Crystal record: ReNi7 (Fm-3m)

This crystal was built from MoNi7 (Fm-3m) by replacing Mo by Re.

Method
The geometry is from PBEsol (Quantum ESPRESSO, 50 Ry cutoff) under symmetry constraints. Values from the machine-learned potential SevenNet-0, r2SCAN (VASP) and MS-PBEl (VASP) follow a separate relaxation.

Computing times, on virtual CPUs of a shared Intel Xeon server
Method | k-points | One run
PBEsol (Quantum ESPRESSO) | 9×9×9 | 3.5 min on 8 CPUs
r2SCAN (VASP) | 9×9×9 | not given
MS-PBEl (VASP) | 9×9×9 | not given
SevenNet-0 | n/a | under 1 s on 1 CPU
PBEsol+DMFT (w2dynamics) | 14×14×14 | not given
One run is the wall time to compute the 8-atom cell from scratch, at fixed geometry with those k-points, plus any analysis of its bands, orbitals and charges, which differs between methods. DMFT's k-points and times are for primitive cells, which can have fewer atoms, and one run covers its bands and all the iterations of its loop.

MS-PBEl is a meta-GGA “made simple”, meant for molecules on metals. The density of states is a broadened average over interpolated bands, and can be 20% or more from the value at the Fermi level itself. The spins were started parallel, and another order may lie lower.

Structure
Cubic, Fm-3m (No. 225), with a = 7.039 Å
Ni 4b (0, 0, 1/2), 24d (0, 1/4, 1/4)
Re 4a (0, 0, 0)

Properties
Formation energy (eV/atom): PBEsol gives 0.066, SevenNet-0 gives −0.048
Spin moment per atom (μB): PBEsol gives 0.26, r2SCAN gives 0.46, MS-PBEl gives 0.44
Volume per atom (Å³): PBEsol gives 10.90, SevenNet-0 gives 11.32
Bulk modulus (GPa): SevenNet-0 gives 229
Density of states at E_F (states/eV per atom): PBEsol gives 1.53, r2SCAN gives 1.26, MS-PBEl gives 1.34

It has no band gap in PBEsol, and the states at the Fermi level are mainly Ni d. Local-orbital LDA in the program SIESTA disagrees on the spin moment per atom, giving 0.04 μB. All-electron LDA (VWN) in the program FLEUR disagrees on the spin moment per atom, giving 0.08 μB. Dynamical mean-field theory (PBEsol+DMFT in w2dynamics; U = 8.5 eV and J = 0.93 eV on Ni d) describes the paramagnet at 600 K. Such results depend on U and J. The paramagnet is a Fermi liquid. It has a mass enhancement of 1.7 and no large unscreened d moment.

Stability
At 0 K, SevenNet-0 finds no imaginary vibration in a supercell of 64 atoms. In PBEsol it is unstable against its elements.